Relaxed structures: Fe3Co2Ni2

Biaxial strain was applied to Fe3Co2Ni2 in the (010) plane. Positive strain is tensile. Indices refer to the conventional cell of the ordered crystal (Cm). The atoms and the rest of the lattice relaxed, so that the only stress is the imposed one.

Fe3Co2Ni2 (Cm), +1.5% biaxial strain in the (010) plane, spin-polarized, relaxed in PBEsol:
{"group": "Cm", "cell": {"a": 8.519, "b": 3.912, "c": 4.677, "beta": 95.98}, "sites": [["Co", "2a", 0.0065, 0, 0.9921], ["Co", "2a", 0.1476, 0, 0.5578], ["Fe", "2a", 0.0686, 0.5, 0.2966], ["Fe", "2a", 0.2858, 0, 0.1375], ["Fe", "2a", 0.4251, 0, 0.7208], ["Ni", "2a", 0.2104, 0.5, 0.8683], ["Ni", "2a", 0.3559, 0.5, 0.4269]]}

Fe3Co2Ni2 (Cm), +3% biaxial strain in the (010) plane, spin-polarized, relaxed in PBEsol:
{"group": "Cm", "cell": {"a": 8.645, "b": 3.865, "c": 4.746, "beta": 95.98}, "sites": [["Co", "2a", 0.352, 0.5, 0.4431], ["Co", "2a", 0.4929, 0.5, 0.0073], ["Fe", "2a", 0.075, 0.5, 0.2785], ["Fe", "2a", 0.2143, 0.5, 0.8625], ["Fe", "2a", 0.4315, 0, 0.7037], ["Ni", "2a", 0.1439, 0, 0.572], ["Ni", "2a", 0.2905, 0, 0.1329]]}

Fe3Co2Ni2 (Cm), +4.5% biaxial strain in the (010) plane, spin-polarized, relaxed in PBEsol:
{"group": "Cm", "cell": {"a": 8.771, "b": 3.818, "c": 4.815, "beta": 95.98}, "sites": [["Co", "2a", 0.3514, 0.5, 0.4442], ["Co", "2a", 0.4925, 0.5, 0.0067], ["Fe", "2a", 0.0751, 0.5, 0.2776], ["Fe", "2a", 0.2144, 0.5, 0.8622], ["Fe", "2a", 0.4316, 0, 0.7042], ["Ni", "2a", 0.1435, 0, 0.5706], ["Ni", "2a", 0.2915, 0, 0.1345]]}

Fe3Co2Ni2 (Cm), +4.5% biaxial strain in the (010) plane, other dimensions held, spin-polarized, relaxed in PBEsol:
{"group": "Cm", "cell": {"a": 8.771, "b": 3.955, "c": 4.815, "beta": 95.98}, "sites": [["Co", "2a", 0.3518, 0.5, 0.4426], ["Co", "2a", 0.4927, 0.5, 0.0076], ["Fe", "2a", 0.075, 0.5, 0.2785], ["Fe", "2a", 0.2153, 0.5, 0.8624], ["Fe", "2a", 0.4308, 0, 0.704], ["Ni", "2a", 0.144, 0, 0.5735], ["Ni", "2a", 0.2903, 0, 0.1315]]}
